Relaxed structures: Ba3FeSb2O6

One point defect at a time was put into Ba3FeSb2O6: Sb vacancy; Ba interstitial. The perfect cell has 36 atoms. Its lattice was held, and the atoms relaxed.

Ba3FeSb2O6 (P-3m1), spin-polarized, not the ground state, relaxed in PBEsol:
{"group": "P-3m1", "cell": {"a": 5.761, "c": 6.903}, "sites": [["Ba", "1a", 0, 0, 0], ["Ba", "2d", "1/3", "2/3", 0.3583], ["Fe", "1b", 0, 0, 0.5], ["O", "6i", 0.1679, 0.3358, 0.6765], ["Sb", "2d", "1/3", "2/3", 0.8557]]}

A neutral Sb vacancy in Ba3FeSb2O6 (P-3m1), 36-atom cell, spin-polarized, not the ground state, relaxed in r2SCAN:
{"group": "R3", "cell": {"a": 10.105, "c": 20.852}, "sites": [["Ba", "3a", 0, 0, 0.2105], ["Ba", "3a", 0, 0, 0.5335], ["Ba", "3a", 0, 0, 0.8786], ["Ba", "9b", 0.002, 0.3186, 0.4513], ["Ba", "9b", 0.0024, 0.6737, 0.3373], ["Fe", "9b", 0.008, 0.6723, 0.8311], ["O", "9b", 0.0001, 0.4993, 0.559], ["O", "9b", 0.0089, 0.8444, 0.7723], ["O", "9b", 0.0108, 0.5013, 0.8961], ["O", "9b", 0.1453, 0.6697, 0.1129], ["O", "9b", 0.1645, 0.3378, 0.5637], ["O", "9b", 0.1692, 0.15, 0.1052], ["Sb", "3a", 0, 0, 0.0483], ["Sb", "3a", 0, 0, 0.7147], ["Sb", "9b", 0.0014, 0.3364, 0.6153]]}

A neutral Sb vacancy in Ba3FeSb2O6 (P-3m1), 36-atom cell, spin-polarized, not the ground state, relaxed in PBEsol:
{"group": "R3", "cell": {"a": 9.979, "c": 20.708}, "sites": [["Ba", "3a", 0, 0, 0.202], ["Ba", "3a", 0, 0, 0.5447], ["Ba", "3a", 0, 0, 0.8765], ["Ba", "9b", 0.002, 0.6747, 0.0036], ["Ba", "9b", 0.0025, 0.3215, 0.1188], ["Fe", "9b", 0.007, 0.6705, 0.4978], ["O", "9b", 0.0012, 0.5011, 0.2248], ["O", "9b", 0.0055, 0.8401, 0.4395], ["O", "9b", 0.011, 0.5038, 0.5622], ["O", "9b", 0.1472, 0.6708, 0.7801], ["O", "9b", 0.1666, 0.3357, 0.2297], ["O", "9b", 0.1711, 0.1532, 0.7722], ["Sb", "3a", 0, 0, 0.3795], ["Sb", "3a", 0, 0, 0.7129], ["Sb", "9b", 0.0028, 0.336, 0.2835]]}
